Tetragonal MgSn7O8 from first principles

The starting structure is that of SnO (Cmce), with 1/8 of the Sn replaced by Mg in one ordered arrangement.

VASP relaxed the cell in PBE+D3(BJ), with PBE PAW potentials (O, Mg, Sn_d), a 520 eV cutoff, Gaussian smearing of 0.02 eV. A copy was also relaxed with the machine-learned potential MACE-MPA-0+D3(BJ).

Computing times, on virtual CPUs of a shared server
Method | k-points | One run
PBE+D3(BJ) (VASP) | 7×7×7 | 3.7 min on 4 CPUs
MACE-MPA-0+D3(BJ) | n/a | under 1 s on 1 CPU
One run is the wall time to compute the 16-atom cell from scratch, at fixed geometry with those k-points, plus any analysis of its bands, orbitals and charges, which differs between methods.

{"space_group": "I4mm (No. 107)", "abc_angstrom": [3.856, 3.856, 37.518], "angles": [90, 90, 90], "sites": [["O", "4b", 0, 0.5, 0.189], ["O", "4b", 0, 0.5, 0.3119], ["O", "4b", 0, 0.5, 0.4378], ["O", "4b", 0, 0.5, 0.0636], ["Mg", "2a", 0, 0, 0.7016], ["Sn", "2a", 0, 0, 0.344], ["Sn", "2a", 0, 0, 0.1597], ["Sn", "2a", 0, 0, 0.7824], ["Sn", "2a", 0, 0, 0.5956], ["Sn", "2a", 0, 0, 0.9081], ["Sn", "2a", 0, 0, 0.4698], ["Sn", "2a", 0, 0, 0.0339]]}

Mg has 4 O at 1.98 Å; Sn has 4 O at 2.22 to 2.27 Å.

Method | Band gap (eV) | Formation energy (eV/atom) | Volume per atom (Å³) | Bulk modulus (GPa)
PBE+D3(BJ) | 0.03 | −1.490 | 17.43 | n/a
MACE-MPA-0+D3(BJ) | n/a | −1.612 | 17.91 | 59

At 0 K, MACE-MPA-0+D3(BJ) finds no imaginary vibration in a supercell of 64 atoms.